Relaxed structures from a DFT study of B on As's site in As2Se3 (C2/m)

They can include metastable forms and reference structures, such as a clean host or a free molecule. Learned potentials proposed many of the starting structures, and made any amorphous part.

A periodic cell (As19BSe30, charge -2), relaxed in r2SCAN+rVV10:
50
Lattice="-0.8078 0 9.4708 6.8407 -9.333 0.0162 6.8407 9.333 0.0162" pbc="T T T"
Se 5.148 -1.853 0.016
Se 5.07 5.663 0.314
Se 5.103 -5.712 0.364
Se 11.883 0 0.382
Se 5.305 2.12 0.396
As 2.887 -1.902 1.147
As 3.016 1.881 1.126
As 9.635 3.675 1.255
As 9.597 -0.111 1.539
As 9.36 -3.519 1.651
Se 7.239 7.432 2.65
Se 6.954 -3.506 2.695
Se 6.943 0.15 2.71
Se 7.082 3.818 2.759
Se 7.206 -7.641 2.9
Se 3.638 -3.669 3.221
Se 10.29 -1.821 3.162
Se 3.67 -0.046 3.327
Se 10.241 1.84 3.312
Se 3.487 3.758 3.373
As 1.366 -0.147 4.113
As 7.967 1.934 4.113
As 8.193 5.653 4.082
As 7.262 -1.733 4.27
As 8.188 -5.915 4.401
As 4.775 -1.85 5.078
As 4.82 -5.66 5.327
As 4.544 1.915 5.282
As 4.695 5.628 5.415
As 11.538 -0.017 5.465
Se 2.3 1.932 6.136
Se 9.421 3.719 6.253
Se 9.336 -3.678 6.422
Se 9.326 0.019 6.423
Se 5.748 -3.782 6.622
Se 2.338 -1.95 6.638
Se 5.793 -7.52 6.746
Se 5.703 3.772 6.665
Se 5.719 7.504 6.782
Se 5.051 0.065 7.01
As 3.38 -3.851 7.971
B 3.394 -0.795 7.97
As 10.173 -1.909 8.261
As 10.202 1.761 8.263
As 3.437 3.895 8.347
Se 1.717 0.069 8.847
Se 7.89 1.964 9.169
Se 7.925 -5.712 9.281
Se 7.845 -1.863 9.306
Se 7.942 5.575 9.253

A periodic cell (As19BSe30, charge -2), relaxed in r2SCAN+rVV10:
50
Lattice="-0.8078 0 9.4708 6.8407 -9.333 0.0162 6.8407 9.333 0.0162" pbc="T T T"
Se 5.019 5.521 0.157
Se 5.064 -5.57 0.331
Se 11.903 0.053 0.254
Se 4.94 -1.839 0.372
As 2.783 1.747 1.042
As 9.591 0.036 1.183
As 9.577 -3.776 1.324
As 9.617 3.854 1.544
As 2.657 -2.093 1.66
Se 7.164 -3.681 2.664
Se 7.122 0.054 2.717
Se 7.039 3.681 2.7
Se 6.979 7.452 2.7
Se 7.149 -7.449 2.812
Se 10.391 -1.881 3.149
Se 3.628 3.755 3.092
Se 3.488 -3.788 3.189
Se 3.452 -0.13 3.291
Se 10.362 1.913 3.285
As 8.115 -1.887 3.992
As 1.226 0.053 4.126
As 8.112 1.861 4.12
As 8.299 -5.661 4.167
As 7.318 5.595 4.244
As 4.915 5.607 5.021
As 4.795 1.854 5.218
As 11.675 0.045 5.347
As 4.786 -5.509 5.478
As 4.84 -1.767 5.624
Se 2.477 1.933 5.996
Se 9.46 -0.001 6.234
Se 9.399 3.797 6.34
Se 9.106 -3.702 6.458
Se 5.702 3.746 6.549
Se 5.967 0.133 6.604
Se 5.787 7.418 6.576
Se 5.839 -7.416 6.704
Se 2.755 -1.338 6.83
Se 5.736 -3.663 6.948
As 3.167 3.888 7.864
As 10.165 -1.928 8.049
As 10.178 1.936 8.195
As 3.311 -3.699 8.32
B 3.09 -0.456 8.708
Se 7.899 1.836 9.138
Se 7.818 -5.679 9.205
Se 7.911 -1.816 9.171
Se 1.096 -0.125 9.186
Se 4.037 1.318 9.207
Se 7.808 5.548 9.327

A periodic cell (As19BSe30), relaxed in r2SCAN+rVV10:
50
Lattice="-0.8078 0 9.4708 6.8407 -9.333 0.0162 6.8407 9.333 0.0162" pbc="T T T"
Se 5.095 -1.833 0.091
Se 5.05 5.653 0.276
Se 5.087 -5.671 0.36
Se 11.849 -0.021 0.382
Se 5.272 2.092 0.436
As 2.807 -1.856 1.148
As 9.535 -0.043 1.348
As 3.015 1.875 1.312
As 9.591 3.662 1.321
As 9.31 -3.709 1.369
Se 7.04 -3.602 2.563
Se 7.064 3.812 2.635
Se 7.139 7.438 2.592
Se 7.007 0.09 2.669
Se 7.152 -7.575 2.818
Se 10.177 -1.809 3.242
Se 3.576 -0.023 3.189
Se 10.233 1.885 3.242
Se 3.536 -3.65 3.297
Se 3.485 3.721 3.268
As 7.887 -1.846 3.991
As 1.291 -0.086 4.024
As 7.952 1.922 4.037
As 8.066 5.644 4.028
As 8.172 -5.882 4.328
As 4.807 -5.64 5.346
As 4.785 -1.921 5.426
As 11.664 -0.024 5.434
As 4.538 1.885 5.364
As 4.8 5.625 5.415
Se 2.264 1.932 6.115
Se 9.417 -3.675 6.321
Se 9.438 0.039 6.333
Se 9.442 3.703 6.332
Se 2.611 -1.907 6.467
Se 5.843 -3.795 6.676
Se 5.714 3.718 6.689
Se 5.811 -7.49 6.758
Se 5.79 7.49 6.797
Se 5.044 0.157 7.2
B 3.366 -0.756 8.042
As 3.434 -3.957 8.168
As 10.189 -1.902 8.187
As 10.212 1.773 8.172
As 3.46 3.824 8.339
Se 1.652 0.043 8.863
Se 7.956 5.568 9.144
Se 7.84 -1.841 9.172
Se 7.883 1.915 9.177
Se 7.892 -5.603 9.284

A periodic cell (As39BSe60), relaxed in r2SCAN+rVV10:
100
Lattice="-13.6814 0 -0.0324 -6.0329 9.333 -9.487 -6.0329 -9.333 -9.487" pbc="T T T"
Se -13.919 -0.038 -18.626
As -16.254 -0.032 -17.658
Se -11.863 -1.92 -16.313
Se -18.713 0.007 -16.209
Se -11.836 1.817 -16.117
Se -15.466 -1.87 -15.787
Se -22.309 -0.041 -15.836
Se -15.474 1.866 -15.804
As -10.877 -3.74 -14.905
As -17.689 -1.879 -14.872
As -10.877 -0.08 -14.882
As -17.705 1.891 -14.868
As -10.708 3.542 -14.601
As -21.17 1.881 -13.672
As -14.105 -3.734 -13.565
As -14.169 -0.011 -13.604
As -14.119 3.751 -13.637
As -20.937 -1.893 -13.539
Se -9.753 1.93 -12.852
Se -16.343 -3.727 -12.659
Se -16.333 3.765 -12.68
Se -9.53 5.647 -12.698
Se -9.494 -5.642 -12.645
Se -16.394 0.025 -12.644
Se -9.465 -1.904 -12.509
Se -19.917 -3.776 -12.265
Se -13.129 1.864 -12.258
Se -20.027 3.714 -12.342
Se -13.086 5.598 -12.262
Se -13.12 -5.599 -12.213
Se -13.129 -1.834 -12.22
Se -20.703 0.1 -11.796
B -8.765 -0.759 -10.914
As -8.74 -7.555 -10.796
As -8.691 -3.946 -10.783
As -15.543 -1.903 -10.775
As -15.559 1.864 -10.831
As -15.534 5.613 -10.838
As -8.756 7.448 -10.823
As -15.574 -5.556 -10.749
As -8.669 3.761 -10.703
Se -10.521 0.018 -10.159
Se -11.038 -3.787 -9.859
Se -17.872 5.599 -9.876
Se -11.07 -7.5 -9.811
Se -17.94 -5.594 -9.79
Se -17.912 -1.858 -9.811
Se -17.883 1.916 -9.831
Se -11.046 3.737 -9.782
Se -11.102 7.453 -9.81
Se -7.878 -1.829 -9.367
Se -14.685 -3.723 -9.216
Se -14.667 0.007 -9.192
Se -14.67 3.735 -9.199
Se -7.865 5.614 -9.227
Se -14.685 7.49 -9.195
Se -14.713 -7.447 -9.149
Se -7.843 -5.664 -9.117
Se -7.708 2.055 -9.109
As -10.17 -1.854 -8.317
As -16.995 3.732 -8.25
As -17.043 -7.484 -8.173
As -10.2 -5.635 -8.166
As -17.21 -3.693 -8.167
As -17.007 0.014 -8.179
As -9.965 1.843 -8.241
As -10.266 5.579 -8.193
As -17.023 7.463 -8.225
Se -5.824 -3.607 -6.861
Se -12.662 -5.586 -6.791
Se -12.651 -1.834 -6.826
Se -5.819 0.087 -6.826
Se -12.642 1.843 -6.773
Se -5.82 3.774 -6.789
Se -12.648 5.588 -6.785
Se -9.422 -3.699 -6.386
Se -16.309 -1.835 -6.357
Se -9.354 -0.023 -6.38
Se -16.222 -5.63 -6.254
Se -16.261 1.891 -6.34
Se -9.417 3.705 -6.348
Se -16.238 5.649 -6.24
As -11.662 -3.683 -5.462
As -4.91 -1.857 -5.461
As -11.603 0.014 -5.449
As -4.847 1.895 -5.429
As -11.641 3.673 -5.413
As -14.952 -3.71 -4.166
As -8.057 -1.848 -4.112
As -14.921 -0.014 -4.124
As -8.091 1.881 -4.126
As -14.914 3.677 -4.149
Se -10.289 -1.86 -3.176
Se -3.482 0.026 -3.173
Se -10.321 1.858 -3.226
Se -13.909 1.834 -2.759
Se -13.943 -1.866 -2.747
Se -7.083 0.023 -2.738
As -9.528 0.013 -1.335
Se -11.873 0 -0.323

A periodic cell (As19BSe30), relaxed in r2SCAN+rVV10:
50
Lattice="-0.8078 0 9.4708 6.8407 -9.333 0.0162 6.8407 9.333 0.0162" pbc="T T T"
Se 5.053 -5.689 0.292
Se 11.813 -0.002 0.329
Se 5.048 5.689 0.299
Se 5.298 -2.037 0.399
Se 5.295 2.043 0.41
As 3.01 -1.84 1.213
As 3.007 1.856 1.234
As 9.501 -3.726 1.313
As 9.515 0.001 1.316
As 9.505 3.727 1.31
Se 7.072 -3.771 2.649
Se 7.118 -7.502 2.651
Se 7.026 0.002 2.741
Se 7.077 3.774 2.65
Se 7.127 7.503 2.652
Se 10.242 -1.853 3.217
Se 3.573 0 3.214
Se 10.243 1.849 3.217
Se 3.488 -3.674 3.296
Se 3.479 3.679 3.288
As 8.023 -5.667 4.029
As 1.26 0.003 3.971
As 8.031 5.667 4.031
As 8.003 -1.888 4.067
As 8.003 1.891 4.066
As 4.775 -5.603 5.362
As 11.602 -0.003 5.391
As 4.785 5.598 5.372
As 4.747 -1.856 5.464
As 4.757 1.845 5.486
Se 9.427 -3.753 6.314
Se 2.475 -1.8 6.304
Se 9.372 -0.001 6.304
Se 2.477 1.795 6.306
Se 9.424 3.752 6.32
Se 5.794 -3.748 6.716
Se 5.798 3.745 6.733
Se 5.719 -7.499 6.77
Se 5.722 7.493 6.771
B 2.865 -0.004 7.301
Se 4.965 -0.002 7.341
As 10.142 -1.856 8.137
As 10.147 1.852 8.134
As 3.53 -3.772 8.332
As 3.528 3.77 8.336
Se 1.575 -0.002 8.887
Se 7.969 -5.631 9.225
Se 7.812 -1.91 9.194
Se 7.814 1.912 9.198
Se 7.971 5.629 9.224

A periodic cell (As39BSe60), relaxed in r2SCAN+rVV10:
100
Lattice="-13.6814 0 -0.0324 -6.0329 9.333 -9.487 -6.0329 -9.333 -9.487" pbc="T T T"
Se -13.898 0.009 -18.709
As -16.228 0.002 -17.701
Se -11.837 -1.867 -16.301
Se -11.84 1.868 -16.297
Se -18.677 0.004 -16.243
Se -22.297 0 -15.897
Se -15.435 -1.863 -15.813
Se -15.441 1.856 -15.806
As -10.864 0.001 -14.95
As -10.833 -3.723 -14.903
As -17.661 -1.872 -14.897
As -17.677 1.888 -14.905
As -10.842 3.728 -14.897
As -14.074 -3.746 -13.607
As -14.129 0 -13.6
As -14.088 3.738 -13.614
As -20.894 -1.815 -13.457
As -20.916 1.817 -13.468
Se -9.501 -5.565 -12.708
Se -16.303 -3.735 -12.682
Se -9.526 -1.774 -12.66
Se -9.537 1.777 -12.655
Se -16.308 3.743 -12.672
Se -9.494 5.572 -12.7
Se -16.356 0.004 -12.647
Se -19.926 3.724 -12.252
Se -13.078 5.594 -12.252
Se -13.068 -5.599 -12.245
Se -19.918 -3.722 -12.247
Se -13.109 -1.858 -12.231
Se -13.102 1.861 -12.24
Se -20.751 0.011 -11.588
B -9.191 0 -11.635
As -8.743 7.463 -10.85
As -8.738 -7.465 -10.85
As -15.532 -5.606 -10.831
As -15.513 -1.866 -10.807
As -15.51 1.866 -10.803
As -15.532 5.598 -10.832
As -8.569 -3.753 -10.665
As -8.582 3.751 -10.666
Se -10.573 -0.001 -10.118
Se -17.862 -5.57 -9.858
Se -17.864 5.561 -9.852
Se -11.078 -7.461 -9.815
Se -10.975 -3.726 -9.792
Se -17.859 -1.866 -9.785
Se -17.85 1.866 -9.779
Se -10.987 3.724 -9.794
Se -11.078 7.464 -9.825
Se -14.667 -7.464 -9.183
Se -7.816 -5.66 -9.206
Se -14.645 -3.727 -9.196
Se -14.617 0.002 -9.201
Se -14.639 3.734 -9.194
Se -7.828 5.665 -9.204
Se -14.669 7.476 -9.192
Se -7.672 -2.022 -9.102
Se -7.683 2.037 -9.09
As -9.967 -1.852 -8.287
As -9.979 1.865 -8.282
As -16.995 -7.477 -8.213
As -10.206 -5.594 -8.187
As -16.983 -3.736 -8.229
As -16.962 0.004 -8.163
As -16.979 3.744 -8.219
As -10.209 5.599 -8.188
As -16.998 7.484 -8.219
Se -12.624 -5.577 -6.816
Se -5.767 -3.745 -6.75
Se -12.621 -1.826 -6.804
Se -12.624 1.842 -6.797
Se -12.624 5.588 -6.788
Se -5.72 0.002 -6.732
Se -5.759 3.746 -6.747
Se -16.217 -5.668 -6.276
Se -9.416 -3.709 -6.325
Se -16.189 -1.891 -6.323
Se -9.316 0.005 -6.321
Se -16.179 1.885 -6.317
Se -9.404 3.708 -6.349
Se -16.212 5.666 -6.288
As -11.59 0.008 -5.458
As -11.657 -3.67 -5.437
As -11.639 3.683 -5.432
As -4.738 -1.883 -5.349
As -4.727 1.894 -5.339
As -14.929 -3.733 -4.172
As -14.907 -0.006 -4.175
As -14.939 3.728 -4.175
As -8.052 -1.865 -4.136
As -8.047 1.859 -4.133
Se -10.274 -1.862 -3.179
Se -3.472 0.001 -3.234
Se -10.273 1.876 -3.186
Se -13.928 -1.866 -2.786
Se -7.056 0 -2.763
Se -13.936 1.864 -2.79
As -9.499 -0.001 -1.334
Se -11.843 0 -0.366

A periodic cell (As19BSe30), relaxed in r2SCAN+rVV10:
50
Lattice="-0.8078 0 9.4708 6.8407 -9.333 0.0162 6.8407 9.333 0.0162" pbc="T T T"
Se 5.005 -5.555 0.275
Se 5.062 -1.729 0.313
Se 5.063 1.721 0.303
Se 5.01 5.554 0.274
Se 11.876 -0.002 0.4
As 2.718 -1.964 1.333
As 9.512 -0.002 1.342
As 2.723 1.964 1.329
As 9.446 -3.69 1.355
As 9.423 3.685 1.369
Se 7.068 -3.708 2.617
Se 7.01 -0.01 2.594
Se 7.061 3.69 2.608
Se 7.131 -7.433 2.796
Se 7.132 7.446 2.808
Se 3.501 -3.766 3.139
Se 3.507 3.762 3.134
Se 10.192 -1.866 3.237
Se 3.472 0.001 3.177
Se 10.178 1.859 3.237
As 7.883 -1.879 3.974
As 7.868 1.87 3.971
As 1.266 0.008 4.13
As 8.201 -5.753 4.268
As 8.212 5.777 4.292
As 4.753 -1.835 5.286
As 4.748 1.825 5.289
As 4.891 -5.58 5.403
As 11.746 -0.001 5.437
As 4.895 5.572 5.397
Se 2.448 -1.917 6.059
Se 2.451 1.923 6.068
Se 9.474 -3.711 6.329
Se 9.529 -0.002 6.321
Se 9.47 3.705 6.332
Se 5.775 -3.681 6.701
Se 5.505 -0.008 6.731
Se 5.781 3.675 6.7
Se 5.888 7.447 6.75
Se 5.885 -7.449 6.756
As 3.248 -3.88 8.105
As 3.254 3.864 8.089
As 10.229 -1.829 8.235
As 10.226 1.822 8.241
Se 1.5 -0.006 8.999
Se 7.897 -1.832 9.123
Se 7.892 1.818 9.129
Se 7.828 -5.555 9.183
Se 7.82 5.549 9.192
B 3.434 -0.005 9.301

A periodic cell (As39BSe60), relaxed in r2SCAN+rVV10:
100
Lattice="-13.6814 0 -0.0324 -6.0329 9.333 -9.487 -6.0329 -9.333 -9.487" pbc="T T T"
Se -13.871 -0.003 -18.629
As -16.24 -0.008 -17.656
Se -18.669 -0.012 -16.268
Se -11.84 1.912 -16.187
Se -11.824 -1.855 -16.138
Se -15.445 -1.891 -15.861
Se -22.289 0.015 -15.881
Se -15.452 1.864 -15.854
As -17.668 -1.87 -14.878
As -17.68 1.854 -14.88
As -10.825 0.048 -14.839
As -10.761 3.662 -14.753
As -10.704 -3.547 -14.656
As -20.976 -1.857 -13.733
As -20.995 1.821 -13.704
As -14.094 -3.75 -13.588
As -14.104 -0.01 -13.604
As -14.109 3.718 -13.569
Se -9.584 -1.888 -12.889
Se -9.575 1.883 -12.829
Se -16.343 -3.734 -12.706
Se -16.348 -0.014 -12.731
Se -16.361 3.715 -12.692
Se -9.516 -5.612 -12.633
Se -9.511 5.605 -12.63
Se -19.989 -3.713 -12.291
Se -20.103 -0.032 -12.319
Se -19.984 3.687 -12.28
Se -13.129 -5.615 -12.215
Se -13.103 -1.871 -12.234
Se -13.108 1.849 -12.22
Se -13.147 5.592 -12.203
As -8.853 -3.8 -10.896
As -8.867 3.734 -10.929
As -8.715 -7.519 -10.774
As -15.598 -5.586 -10.792
As -15.612 -1.875 -10.797
As -15.609 1.866 -10.783
As -15.612 5.541 -10.76
As -8.705 7.47 -10.773
Se -17.937 -1.853 -9.864
Se -10.736 -0.019 -9.917
Se -17.944 1.832 -9.851
Se -11.067 -7.492 -9.829
Se -17.948 -5.585 -9.832
Se -11.131 -3.759 -9.828
Se -11.132 3.724 -9.847
Se -17.966 5.576 -9.807
Se -11.06 7.466 -9.833
B -8.784 -0.015 -9.677
Se -14.737 -7.47 -9.201
Se -7.894 -5.518 -9.211
Se -14.736 -3.73 -9.19
Se -7.907 -1.706 -9.206
Se -14.724 -0.002 -9.186
Se -7.906 1.685 -9.247
Se -14.746 3.718 -9.199
Se -7.891 5.527 -9.201
Se -14.748 7.449 -9.193
As -17.084 -7.454 -8.225
As -10.229 -5.634 -8.201
As -17.119 -3.734 -8.166
As -17.088 -0.004 -8.222
As -10.213 5.614 -8.22
As -17.094 7.458 -8.197
As -10.253 -1.955 -8.143
As -10.255 1.945 -8.147
As -17.199 3.723 -8.133
Se -12.666 -5.616 -6.767
Se -5.829 -3.715 -6.782
Se -5.88 -0.031 -6.834
Se -12.667 1.883 -6.757
Se -5.848 3.674 -6.802
Se -12.668 5.604 -6.765
Se -12.675 -1.89 -6.744
Se -16.254 -5.575 -6.394
Se -9.431 3.73 -6.358
Se -16.26 5.574 -6.388
Se -9.439 -3.755 -6.349
Se -16.324 -1.873 -6.319
Se -9.477 -0.007 -6.308
Se -16.349 1.853 -6.322
As -4.926 -1.868 -5.452
As -4.959 1.861 -5.46
As -11.666 -3.756 -5.38
As -11.663 3.757 -5.393
As -11.669 -0.004 -5.346
As -14.904 -3.764 -4.127
As -8.121 -1.885 -4.106
As -14.93 -0.016 -4.122
As -8.102 1.845 -4.108
As -14.908 3.733 -4.135
Se -10.36 -1.872 -3.215
Se -10.34 1.866 -3.21
Se -3.461 -0.006 -3.123
Se -13.906 -1.887 -2.765
Se -13.913 1.874 -2.766
Se -7.119 -0.021 -2.738
As -9.588 -0.016 -1.335
Se -11.918 -0.001 -0.347

A periodic cell (As19BSe30), relaxed in HSE06:
50
Lattice="-0.8078 0 9.4708 6.8407 -9.333 0.0162 6.8407 9.333 0.0162" pbc="T T T"
Se 5.095 -5.57 0.243
Se 5.1 5.57 0.238
Se 5.16 -1.737 0.35
Se 5.16 1.734 0.349
Se 11.907 0 0.435
As 2.876 -1.817 1.258
As 2.876 1.815 1.258
As 9.368 -3.689 1.362
As 9.593 0.003 1.42
As 9.371 3.694 1.364
Se 7.124 -3.655 2.502
Se 7.12 3.655 2.505
Se 7.037 0 2.59
Se 7.115 -7.461 2.774
Se 7.114 7.455 2.773
Se 3.437 -0.003 3.135
Se 3.542 -3.658 3.236
Se 3.543 3.654 3.245
Se 10.173 -1.848 3.327
Se 10.174 1.848 3.32
As 7.871 -1.868 3.954
As 1.176 -0.003 4.014
As 7.872 1.869 3.952
As 8.226 -5.876 4.295
As 8.228 5.87 4.291
As 4.543 1.911 5.347
As 4.783 5.623 5.349
As 4.787 -5.621 5.354
As 4.546 -1.905 5.362
As 11.668 -0.001 5.409
Se 2.269 -1.963 6.088
Se 2.27 1.959 6.088
Se 9.441 -3.692 6.408
Se 9.503 0.001 6.387
Se 9.442 3.689 6.406
Se 5.704 -3.705 6.587
Se 5.701 3.705 6.578
Se 5.842 -7.456 6.694
Se 5.842 7.455 6.691
Se 4.958 0 7.102
As 3.3 -3.969 8.174
As 3.302 3.966 8.173
As 10.28 -1.835 8.266
As 10.277 1.828 8.265
B 3.802 -0.002 8.839
Se 1.755 -0.001 8.859
Se 7.887 -5.506 9.224
Se 7.96 -1.834 9.207
Se 7.958 1.827 9.21
Se 7.885 5.504 9.221

A periodic cell (As19BSe30, charge -1, net moment 1 μB), relaxed in HSE06:
50
Lattice="-0.8078 0 9.4708 6.8407 -9.333 0.0162 6.8407 9.333 0.0162" pbc="T T T"
Se 4.862 1.615 0.089
Se 4.998 -5.625 0.256
Se 11.844 0.044 0.31
Se 5.034 5.668 0.277
Se 5.054 -2.019 0.406
As 9.572 -3.69 1.164
As 2.837 -1.847 1.336
As 9.602 0.149 1.444
As 2.715 1.934 1.408
As 9.265 3.689 1.513
Se 7.006 3.552 2.645
Se 7.084 -7.394 2.696
Se 7.087 -3.738 2.746
Se 7.064 -0.132 2.777
Se 7.116 7.611 2.951
Se 3.505 0.074 3.138
Se 3.401 -3.746 3.227
Se 10.231 1.835 3.158
Se 3.466 3.665 3.156
Se 10.358 -1.905 3.334
As 8.061 -5.563 4.044
As 8.113 -1.923 4.144
As 1.268 0.138 4.081
As 7.721 1.811 4.123
As 8.26 6.002 4.488
As 4.837 -1.879 5.284
As 5.258 1.804 5.315
As 4.854 5.624 5.311
As 4.722 -5.607 5.421
As 11.542 -0.015 5.367
Se 2.513 -1.789 6.064
Se 9.503 -3.805 6.263
Se 9.363 -0.043 6.309
Se 9.346 3.688 6.298
Se 2.594 1.755 6.567
Se 5.81 7.468 6.63
Se 5.684 -7.459 6.745
Se 5.729 -3.702 6.679
Se 5.803 -0.128 6.691
Se 5.873 3.688 6.724
As 3.39 3.778 8.035
As 10.169 -1.771 8.212
As 10.146 1.951 8.195
B 2.678 0.938 8.318
As 3.33 -3.778 8.407
Se 1.167 -0.044 9.037
Se 7.909 -1.921 9.101
Se 7.95 -5.53 9.161
Se 7.84 1.818 9.277
Se 7.832 5.605 9.299

A periodic cell (As19BSe30, charge -2), relaxed in HSE06:
50
Lattice="-0.8078 0 9.4708 6.8407 -9.333 0.0162 6.8407 9.333 0.0162" pbc="T T T"
Se 5.094 -5.565 0.348
Se 11.926 0.052 0.315
Se 5.107 5.618 0.285
Se 4.831 -1.795 0.576
As 9.742 -3.857 1.237
As 9.65 -0.084 1.281
As 2.511 1.728 1.382
As 9.29 3.629 1.392
As 2.62 -2.028 1.592
Se 7.026 3.428 2.402
Se 7.182 -7.263 2.516
Se 7.097 -3.646 2.678
Se 7.111 -0.105 2.652
Se 6.826 7.388 2.693
Se 3.495 3.842 3.125
Se 10.323 -1.845 3.179
Se 3.242 -3.703 3.312
Se 10.214 1.905 3.282
Se 3.206 -0.119 3.357
As 8.066 -5.529 3.95
As 7.933 1.815 3.938
As 8.071 -1.88 4.041
As 1.13 -0.705 4.416
As 7.981 6.136 4.392
As 4.939 1.874 5.239
As 4.78 5.601 5.318
As 11.662 0.09 5.372
As 4.933 -5.438 5.53
As 4.794 -1.73 5.689
Se 2.672 1.964 6.07
Se 9.466 -3.694 6.333
Se 9.522 0.072 6.314
Se 9.537 3.894 6.369
Se 6.077 0.103 6.521
Se 5.899 3.702 6.525
Se 5.813 7.475 6.639
Se 5.914 -7.368 6.687
Se 5.879 -3.595 6.914
Se 2.794 -1.283 6.981
As 3.374 3.269 8.031
As 10.227 -1.938 8.115
As 10.312 1.937 8.291
As 3.316 -3.834 8.363
B 3.092 -0.366 8.818
Se 8.027 -5.732 9.123
Se 7.98 -1.804 9.11
Se 7.99 1.87 9.139
Se 7.837 5.528 9.243
Se 1.084 -0.045 9.255
Se 4.181 1.292 9.281

A periodic cell (As19BSe30), relaxed in DD-RSH-CAM:
50
Lattice="-0.8078 0 9.4708 6.8407 -9.333 0.0162 6.8407 9.333 0.0162" pbc="T T T"
Se 5.055 -5.553 0.259
Se 5.165 -1.758 0.343
Se 5.166 1.758 0.343
Se 5.059 5.554 0.256
Se 11.891 0.001 0.414
As 2.865 -1.834 1.263
As 2.865 1.833 1.265
As 9.421 -3.699 1.358
As 9.568 0.003 1.387
As 9.424 3.703 1.359
Se 7.111 -3.68 2.542
Se 7.107 3.68 2.544
Se 7.04 0 2.595
Se 7.133 -7.463 2.746
Se 7.133 7.459 2.745
Se 3.546 -3.682 3.225
Se 3.466 -0.003 3.175
Se 3.548 3.677 3.231
Se 10.194 -1.858 3.294
Se 10.195 1.858 3.289
As 7.887 -1.878 3.963
As 1.207 -0.003 4.038
As 7.887 1.88 3.961
As 8.204 5.821 4.248
As 8.204 -5.827 4.252
As 4.778 5.608 5.345
As 4.782 -5.609 5.351
As 4.531 -1.884 5.379
As 11.688 -0.002 5.417
As 4.529 1.887 5.369
Se 2.26 -1.976 6.106
Se 2.26 1.972 6.105
Se 9.429 -3.699 6.401
Se 9.503 0 6.38
Se 9.43 3.697 6.399
Se 5.694 -3.702 6.621
Se 5.692 3.701 6.616
Se 5.827 -7.451 6.718
Se 5.828 7.449 6.715
Se 5 0.001 7.11
As 3.303 -3.92 8.15
As 10.264 -1.835 8.24
As 10.262 1.83 8.239
As 3.305 3.917 8.152
B 3.823 -0.001 8.843
Se 1.771 -0.001 8.856
Se 7.893 -5.554 9.242
Se 7.94 -1.844 9.195
Se 7.94 1.837 9.196
Se 7.892 5.551 9.237

A periodic cell (As19BSe30, charge -1, net moment 1 μB), relaxed in DD-RSH-CAM:
50
Lattice="-0.8078 0 9.4708 6.8407 -9.333 0.0162 6.8407 9.333 0.0162" pbc="T T T"
Se 4.857 1.616 0.07
Se 4.982 -5.624 0.256
Se 11.848 0.034 0.286
Se 5.038 5.641 0.262
Se 5.07 -2.004 0.378
As 9.557 -3.71 1.211
As 2.842 -1.847 1.324
As 9.591 0.139 1.446
As 2.667 1.928 1.418
As 9.331 3.703 1.486
Se 7.107 -7.413 2.711
Se 7.113 -3.724 2.742
Se 7.037 3.596 2.68
Se 7.1 -0.095 2.781
Se 7.145 7.563 2.922
Se 3.524 0.059 3.149
Se 3.459 -3.736 3.202
Se 10.272 1.857 3.154
Se 3.463 3.662 3.168
Se 10.371 -1.89 3.326
As 8.061 -5.569 4.067
As 1.298 0.072 4.115
As 7.769 1.852 4.143
As 8.126 -1.902 4.157
As 8.277 5.917 4.431
As 4.818 -1.866 5.293
As 5.254 1.816 5.316
As 4.814 5.628 5.312
As 4.715 -5.59 5.401
As 11.539 -0.001 5.351
Se 2.496 -1.816 6.057
Se 9.464 -3.791 6.27
Se 9.348 -0.035 6.3
Se 9.334 3.706 6.29
Se 2.575 1.737 6.549
Se 5.784 7.469 6.628
Se 5.67 -7.448 6.735
Se 5.724 -3.696 6.687
Se 5.801 -0.113 6.703
Se 5.833 3.698 6.747
As 3.383 3.758 8.063
As 10.162 -1.793 8.209
As 10.145 1.921 8.184
B 2.654 0.939 8.315
As 3.343 -3.763 8.369
Se 7.891 -1.918 9.144
Se 1.129 -0.016 9.052
Se 7.91 -5.538 9.2
Se 7.836 1.822 9.282
Se 7.843 5.617 9.283

A periodic cell (As19BSe30, charge -2), relaxed in DD-RSH-CAM:
50
Lattice="-0.8078 0 9.4708 6.8407 -9.333 0.0162 6.8407 9.333 0.0162" pbc="T T T"
Se 11.939 0.035 0.291
Se 5.104 5.59 0.262
Se 5.079 -5.557 0.371
Se 4.848 -1.787 0.558
As 9.709 -3.852 1.235
As 9.647 -0.057 1.295
As 2.532 1.739 1.385
As 9.33 3.656 1.406
As 2.599 -2.009 1.555
Se 7.03 3.442 2.427
Se 7.182 -7.273 2.554
Se 7.144 -0.099 2.641
Se 7.124 -3.658 2.679
Se 6.843 7.381 2.657
Se 3.52 3.798 3.12
Se 10.346 -1.863 3.211
Se 3.27 -3.698 3.289
Se 3.226 -0.132 3.338
Se 10.238 1.91 3.278
As 7.938 1.832 3.945
As 8.096 -5.563 3.982
As 8.079 -1.887 4.049
As 1.143 -0.724 4.404
As 7.988 6.108 4.36
As 4.908 1.875 5.253
As 4.747 5.586 5.3
As 11.65 0.068 5.354
As 4.933 -5.44 5.518
As 4.836 -1.729 5.689
Se 2.632 1.946 6.069
Se 9.431 -3.708 6.327
Se 9.504 0.074 6.332
Se 9.533 3.886 6.365
Se 6.068 0.128 6.568
Se 5.847 3.7 6.566
Se 5.791 7.463 6.616
Se 5.897 -7.376 6.68
Se 5.881 -3.604 6.937
Se 2.81 -1.288 6.965
As 3.334 3.34 8.003
As 10.249 -1.908 8.13
As 10.306 1.945 8.258
As 3.341 -3.796 8.366
B 3.099 -0.351 8.808
Se 7.978 -5.721 9.141
Se 7.981 -1.817 9.135
Se 1.094 -0.068 9.238
Se 7.987 1.856 9.164
Se 7.837 5.531 9.236
Se 4.148 1.335 9.296
